Crystal record: KLiPb2Cl6 (P4/mmm)

This crystal was derived from CsLiPb2Cl6 (P4/mmm; itself made from CsPbI3 by substitution) by replacing Cs by K.

The geometry is from LDA (Quantum ESPRESSO, 45 Ry cutoff) under symmetry constraints. Single-point runs followed with the hybrid HSE06@PBE (GPAW). Values from the machine-learned potential PET-MAD-S 1.6 and PBE (VASP) follow a separate relaxation.

Computing times, on virtual CPUs of a shared server
Method | k-points | One run
LDA (Quantum ESPRESSO) | 5×5×2 | 3.6 min on 2 CPUs
PBE (VASP) | 5×5×2 | not given
HSE06@PBE (GPAW) | 3×3×1 | not given
PET-MAD-S 1.6 | n/a | under 1 s on 1 CPU
One run is the wall time to compute the 10-atom cell from scratch, at fixed geometry with those k-points, plus any analysis of its bands, orbitals and charges, which differs between methods.

A machine-learned potential finds that this structure, once disturbed, distorts and gains at least 186 meV per atom. Spin-orbit coupling is left out of the properties listed below, though the crystal holds Pb.

Band gap (eV): LDA gives 1.39, HSE06@PBE gives 2.03, PBE gives 2.15
Formation energy (eV/atom): LDA gives −1.347, PET-MAD-S 1.6 gives −1.457
Volume per atom (Å³): LDA gives 33.18, PET-MAD-S 1.6 gives 35.88, PBE gives 36.33

In LDA the gap is indirect; the valence edge is mainly Cl p and Pb s.

At 0 K, PET-MAD-S 1.6 finds it unstable, with imaginary vibration at the zone centre (down to 166i cm⁻¹).

The crystal is tetragonal (P4/mmm). Its primitive cell in JSON:
{"lattice_angstrom": [[5.4899, 0.0, 0.0], [0.0, 5.4899, 0.0], [0.0, 0.0, 11.0103]], "species": ["Li", "Cl", "Cl", "Cl", "Cl", "Cl", "Cl", "K", "Pb", "Pb"], "fractional": [[0.5, 0.5, 0.5], [0.0, 0.5, 0.7463], [0.5, 0.0, 0.7463], [0.0, 0.0, 0.0], [0.0, 0.5, 0.2537], [0.5, 0.0, 0.2537], [0.0, 0.0, 0.5], [0.5, 0.5, 0.0], [0.0, 0.0, 0.7491], [0.0, 0.0, 0.2509]]}

Pb has 6 Cl at 2.74 to 2.76 Å.